Relaxed structures: CaYSe2

The crystal structure of CaYSe2 was changed from R-3m to P4/mmm or P63/mmc. The composition was held, and the atoms and the lattice relaxed within each structure's symmetry.

CaYSe2 (R-3m), relaxed in PBEsol (VASP):
{"group": "R-3m", "cell": {"a": 4.049, "c": 20.203}, "sites": [["Ca", "3a", 0, 0, 0], ["Se", "6c", 0, 0, 0.2488], ["Y", "3b", 0, 0, 0.5]]}

CaYSe2 (R-3m), relaxed in MS0 (VASP):
{"group": "R-3m", "cell": {"a": 4.109, "c": 20.53}, "sites": [["Ca", "3a", 0, 0, 0], ["Se", "6c", 0, 0, 0.2484], ["Y", "3b", 0, 0, 0.5]]}

CaYSe2 (R-3m), relaxed in AM05 (SIESTA):
{"group": "R-3m", "cell": {"a": 4.06, "c": 20.244}, "sites": [["Ca", "3a", 0, 0, 0], ["Se", "6c", 0, 0, 0.2487], ["Y", "3b", 0, 0, 0.5]]}

CaYSe2 (P4/mmm), relaxed in PBEsol (VASP):
{"group": "P4/mmm", "cell": {"a": 4.071, "c": 5.748}, "sites": [["Ca", "1a", 0, 0, 0], ["Se", "1b", 0, 0, 0.5], ["Se", "1c", 0.5, 0.5, 0], ["Y", "1d", 0.5, 0.5, 0.5]]}

CaYSe2 (P4/mmm), relaxed in MS0 (VASP):
{"group": "P4/mmm", "cell": {"a": 4.132, "c": 5.843}, "sites": [["Ca", "1a", 0, 0, 0], ["Se", "1b", 0, 0, 0.5], ["Se", "1c", 0.5, 0.5, 0], ["Y", "1d", 0.5, 0.5, 0.5]]}

CaYSe2 (P4/mmm), relaxed in AM05 (SIESTA):
{"group": "P4/mmm", "cell": {"a": 4.083, "c": 5.762}, "sites": [["Ca", "1a", 0, 0, 0], ["Se", "1b", 0, 0, 0.5], ["Se", "1c", 0.5, 0.5, 0], ["Y", "1d", 0.5, 0.5, 0.5]]}

CaYSe2 (P63/mmc), relaxed in r2SCAN (VASP):
{"group": "P6_3/mmc", "cell": {"a": 4.068, "c": 13.999}, "sites": [["Ca", "2c", "1/3", "2/3", 0.25], ["Se", "4f", "1/3", "2/3", 0.6198], ["Y", "2a", 0, 0, 0]]}

CaYSe2 (P63/mmc), relaxed in MS0 (VASP):
{"group": "P6_3/mmc", "cell": {"a": 4.079, "c": 14.04}, "sites": [["Ca", "2c", "1/3", "2/3", 0.25], ["Se", "4f", "1/3", "2/3", 0.6195], ["Y", "2a", 0, 0, 0]]}

CaYSe2 (P63/mmc), relaxed in AM05 (SIESTA):
{"group": "P6_3/mmc", "cell": {"a": 4.026, "c": 13.879}, "sites": [["Ca", "2c", "1/3", "2/3", 0.25], ["Se", "4f", "1/3", "2/3", 0.6202], ["Y", "2a", 0, 0, 0]]}
